Relaxed structures: MgSiO3

In MgSiO3, every Si atom was replaced by Ti or Ge. Each began in the structure of MgSiO3, and the atoms and the lattice relaxed within its symmetry.

MgGeO3 (C2/c), relaxed in PBE (VASP):
{"group": "C2/c", "cell": {"a": 10.667, "b": 8.976, "c": 5.563, "beta": 113.28}, "sites": [["Ge", "8f", 0.21, 0.4079, 0.6987], ["Mg", "4e", 0, 0.098, 0.75], ["Mg", "4e", 0, 0.2589, 0.25], ["O", "8f", 0.1106, 0.0913, 0.1591], ["O", "8f", 0.1154, 0.2457, 0.6515], ["O", "8f", 0.1466, 0.451, 0.3509]]}

MgGeO3 (C2/c), held on the lattice of MgSiO3, relaxed in PBE (VASP):
{"group": "C2/c", "cell": {"a": 10.183, "b": 8.836, "c": 5.367, "beta": 112.73}, "sites": [["Ge", "8f", 0.2075, 0.407, 0.6988], ["Mg", "4e", 0, 0.0911, 0.75], ["Mg", "4e", 0, 0.258, 0.25], ["O", "8f", 0.1087, 0.0892, 0.1596], ["O", "8f", 0.1195, 0.2389, 0.6613], ["O", "8f", 0.1409, 0.4462, 0.3416]]}
